Computed properties of Nb4Cd3 (I4/mmm)

Nb4Cd3 was derived from V4Al3 (I4/mmm) by replacing V by Nb, then replacing Al by Cd.

VASP relaxed the cell in r2SCAN, with PBE PAW potentials (Nb_sv, Cd), a 450 eV cutoff, Gaussian smearing of 0.1 eV. A copy was also relaxed with PBEsol (VASP) and the machine-learned potential PET-OMat-S.

Computing times, on virtual CPUs of a shared Intel Xeon server
Method | k-points | One run
r2SCAN (VASP) | 11×11×11 | not given
PBEsol (VASP) | 11×11×11 | not given
PET-OMat-S | n/a | under 1 s on 1 CPU
PBEsol+DMFT (w2dynamics) | 10×10×10 | 17 min on 8 CPUs
One run is the wall time to compute the 7-atom cell from scratch, at fixed geometry with those k-points, plus any analysis of its bands, orbitals and charges, which differs between methods. DMFT's k-points and times are for primitive cells, which can have fewer atoms, and one run covers its bands and all the iterations of its loop.

The density of states is a broadened average over interpolated bands, and can be 20% or more from the value at the Fermi level itself.

The crystal is tetragonal (I4/mmm). Its primitive cell in extended XYZ format, in Å:
7
Lattice="0 -3.4477 0 -3.4477 0 0 1.7238 -1.7238 -11.5027" pbc="T T T"
Cd 0 0 0
Cd -1.724 -1.724 -4.9
Cd 0 -3.448 -6.602
Nb -1.724 -1.724 -8.453
Nb 0 -3.448 -3.05
Nb -1.724 -1.724 -1.793
Nb 0 -3.448 -9.71

Formation energy (eV/atom): r2SCAN gives 0.225, PBEsol gives 0.231, PET-OMat-S gives 0.221
Volume per atom (Å³): r2SCAN gives 19.53, PBEsol gives 18.94, PET-OMat-S gives 20.05
Bulk modulus (GPa): PET-OMat-S gives 92
Density of states at E_F (states/eV per atom): r2SCAN gives 0.96, PBEsol gives 1.02

It has no band gap in r2SCAN, and the states at the Fermi level are mainly Nb d. Dynamical mean-field theory (PBEsol+DMFT in w2dynamics; U = 3 eV and J = 0.48 eV on Nb d) describes the paramagnet at 600 K. Such results depend on U and J. The paramagnet is a Fermi liquid. It has a mass enhancement of 1.1 and no large unscreened d moment.

At 0 K, PET-OMat-S finds a vibration that is very soft or unstable. In r2SCAN it is unstable against its elements.